Relaxed structures: Ta3NbAs4

In Ta3NbAs4, every Nb atom was replaced by Mo or W. Each began in the structure of Ta3NbAs4, and the atoms and the lattice relaxed within its symmetry.

Ta3NbAs4 (C2), relaxed in BEEF-vdW (VASP):
{"group": "C2", "cell": {"a": 4.914, "b": 11.724, "c": 4.914, "beta": 90.14}, "sites": [["As", "2a", 0, 0.4177, 0], ["As", "2b", 0, 0.9176, 0.5], ["As", "4c", 0.2488, 0.6677, 0.7502], ["Nb", "2a", 0, 0.9999, 0], ["Ta", "2b", 0, 0.4992, 0.5], ["Ta", "4c", 0.2487, 0.2497, 0.7495]]}

Ta3NbAs4 (C2), relaxed in r2SCAN+SOC (our DFT code):
{"group": "C2", "cell": {"a": 4.873, "b": 11.72, "c": 4.873, "beta": 90.1}, "sites": [["As", "2a", 0, 0.4173, 0], ["As", "2b", 0, 0.9172, 0.5], ["As", "4c", 0.2487, 0.6676, 0.7499], ["Nb", "2a", 0, 0.0002, 0], ["Ta", "2b", 0, 0.4994, 0.5], ["Ta", "4c", 0.2487, 0.2499, 0.7496]]}

Ta3MoAs4 (C2), relaxed in PBEsol (our DFT code):
{"group": "C2", "cell": {"a": 4.829, "b": 11.471, "c": 4.829, "beta": 90.47}, "sites": [["As", "2a", 0, 0.4191, 0], ["As", "2b", 0, 0.9188, 0.5], ["As", "4c", 0.2494, 0.6672, 0.7521], ["Mo", "2a", 0, 0.9996, 0], ["Ta", "2b", 0, 0.498, 0.5], ["Ta", "4c", 0.2476, 0.2496, 0.7491]]}

Ta3MoAs4 (C2), relaxed in r2SCAN+SOC (our DFT code):
{"group": "C2", "cell": {"a": 4.848, "b": 11.606, "c": 4.847, "beta": 90.4}, "sites": [["As", "2a", 0, 0.4188, 0], ["As", "2b", 0, 0.9185, 0.5], ["As", "4c", 0.2491, 0.6669, 0.7519], ["Mo", "2a", 0, 0, 0], ["Ta", "2b", 0, 0.4981, 0.5], ["Ta", "4c", 0.247, 0.25, 0.749]]}

Ta3MoAs4 (C2), relaxed in HSE06 (our DFT code):
{"group": "C2", "cell": {"a": 4.835, "b": 11.518, "c": 4.834, "beta": 90.49}, "sites": [["As", "2a", 0, 0.4193, 0], ["As", "2b", 0, 0.9189, 0.5], ["As", "4c", 0.2494, 0.6668, 0.7523], ["Mo", "2a", 0, 0.9999, 0], ["Ta", "2b", 0, 0.4979, 0.5], ["Ta", "4c", 0.2472, 0.2498, 0.7491]]}

Ta3WAs4 (C2), relaxed in PBEsol (our DFT code):
{"group": "C2", "cell": {"a": 4.829, "b": 11.47, "c": 4.828, "beta": 90.32}, "sites": [["As", "2a", 0, 0.4189, 0], ["As", "2b", 0, 0.9185, 0.5], ["As", "4c", 0.2498, 0.1674, 0.2484], ["Ta", "2b", 0, 0.4987, 0.5], ["Ta", "4c", 0.2482, 0.2492, 0.7499], ["W", "2a", 0, 0, 0]]}

Ta3WAs4 (C2), relaxed in BEEF-vdW (VASP):
{"group": "C2", "cell": {"a": 4.891, "b": 11.608, "c": 4.89, "beta": 90.32}, "sites": [["As", "2a", 0, 0.4189, 0], ["As", "2b", 0, 0.9184, 0.5], ["As", "4c", 0.25, 0.6674, 0.7515], ["Ta", "2b", 0, 0.4986, 0.5], ["Ta", "4c", 0.2478, 0.2493, 0.7499], ["W", "2a", 0, 0, 0]]}

Ta3WAs4 (C2), relaxed in r2SCAN+SOC (our DFT code):
{"group": "C2", "cell": {"a": 4.845, "b": 11.6, "c": 4.844, "beta": 90.27}, "sites": [["As", "2a", 0, 0.4187, 0], ["As", "2b", 0, 0.9182, 0.5], ["As", "4c", 0.2499, 0.167, 0.2484], ["Ta", "2b", 0, 0.4989, 0.5], ["Ta", "4c", 0.2478, 0.2495, 0.7497], ["W", "2a", 0, 0.0004, 0]]}

Ta3WAs4 (C2), relaxed in HSE06 (our DFT code):
{"group": "C2", "cell": {"a": 4.836, "b": 11.514, "c": 4.835, "beta": 90.33}, "sites": [["As", "2a", 0, 0.419, 0], ["As", "2b", 0, 0.9185, 0.5], ["As", "4c", 0.2498, 0.1671, 0.2482], ["Ta", "2b", 0, 0.4986, 0.5], ["Ta", "4c", 0.2477, 0.2493, 0.75], ["W", "2a", 0, 0.0003, 0]]}
